Relaxed structures: NbPd3

In NbPd3, every Nb atom was replaced by Ti, Cu, Zn or W. Each began in the structure of NbPd3, and the atoms and the lattice relaxed within its symmetry.

NbPd3 (I4/mmm), relaxed in OFR2 (VASP):
{"group": "I4/mmm", "cell": {"a": 3.883, "c": 7.973}, "sites": [["Nb", "2a", 0, 0, 0], ["Pd", "2b", 0, 0, 0.5], ["Pd", "4d", 0, 0.5, 0.25]]}

NbPd3 (I4/mmm), relaxed in rev-vdW-DF2 (CP2K):
{"group": "I4/mmm", "cell": {"a": 3.918, "c": 8.028}, "sites": [["Nb", "2a", 0, 0, 0], ["Pd", "2b", 0, 0, 0.5], ["Pd", "4d", 0, 0.5, 0.25]]}

TiPd3 (I4/mmm), relaxed in OFR2 (VASP):
{"group": "I4/mmm", "cell": {"a": 3.885, "c": 7.746}, "sites": [["Pd", "2b", 0, 0, 0.5], ["Pd", "4d", 0, 0.5, 0.25], ["Ti", "2a", 0, 0, 0]]}

CuPd3 (I4/mmm), relaxed in r2SCAN+SOC (our DFT code):
{"group": "I4/mmm", "cell": {"a": 3.813, "c": 7.786}, "sites": [["Cu", "2a", 0, 0, 0], ["Pd", "2b", 0, 0, 0.5], ["Pd", "4d", 0, 0.5, 0.25]]}

CuPd3 (I4/mmm), relaxed in OFR2 (VASP):
{"group": "I4/mmm", "cell": {"a": 3.793, "c": 7.728}, "sites": [["Cu", "2a", 0, 0, 0], ["Pd", "2b", 0, 0, 0.5], ["Pd", "4d", 0, 0.5, 0.25]]}

CuPd3 (I4/mmm), relaxed in HSE06 (our DFT code):
{"group": "I4/mmm", "cell": {"a": 3.791, "c": 7.956}, "sites": [["Cu", "2a", 0, 0, 0], ["Pd", "2b", 0, 0, 0.5], ["Pd", "4d", 0, 0.5, 0.25]]}

WPd3 (I4/mmm), relaxed in OFR2 (VASP):
{"group": "I4/mmm", "cell": {"a": 3.834, "c": 7.935}, "sites": [["Pd", "2b", 0, 0, 0.5], ["Pd", "4d", 0, 0.5, 0.25], ["W", "2a", 0, 0, 0]]}

WPd3 (I4/mmm), relaxed in rev-vdW-DF2 (CP2K):
{"group": "I4/mmm", "cell": {"a": 3.869, "c": 7.975}, "sites": [["Pd", "2b", 0, 0, 0.5], ["Pd", "4d", 0, 0.5, 0.25], ["W", "2a", 0, 0, 0]]}

WPd3 (I4/mmm), held on the lattice of NbPd3, relaxed in r2SCAN (our DFT code):
{"group": "I4/mmm", "cell": {"a": 3.901, "c": 8.024}, "sites": [["Pd", "2b", 0, 0, 0.5], ["Pd", "4d", 0, 0.5, 0.25], ["W", "2a", 0, 0, 0]]}

WPd3 (I4/mmm), held on the lattice of NbPd3, relaxed in PBEsol (our DFT code):
{"group": "I4/mmm", "cell": {"a": 3.878, "c": 7.963}, "sites": [["Pd", "2b", 0, 0, 0.5], ["Pd", "4d", 0, 0.5, 0.25], ["W", "2a", 0, 0, 0]]}

WPd3 (I4/mmm), held on the lattice of NbPd3, relaxed in r2SCAN+SOC (our DFT code):
{"group": "I4/mmm", "cell": {"a": 3.901, "c": 8.024}, "sites": [["Pd", "2b", 0, 0, 0.5], ["Pd", "4d", 0, 0.5, 0.25], ["W", "2a", 0, 0, 0]]}

WPd3 (I4/mmm), held on the lattice of NbPd3, relaxed in OFR2 (VASP):
{"group": "I4/mmm", "cell": {"a": 3.883, "c": 7.973}, "sites": [["Pd", "2b", 0, 0, 0.5], ["Pd", "4d", 0, 0.5, 0.25], ["W", "2a", 0, 0, 0]]}

WPd3 (I4/mmm), held on the lattice of NbPd3, relaxed in HSE06 (our DFT code):
{"group": "I4/mmm", "cell": {"a": 3.888, "c": 8.004}, "sites": [["Pd", "2b", 0, 0, 0.5], ["Pd", "4d", 0, 0.5, 0.25], ["W", "2a", 0, 0, 0]]}
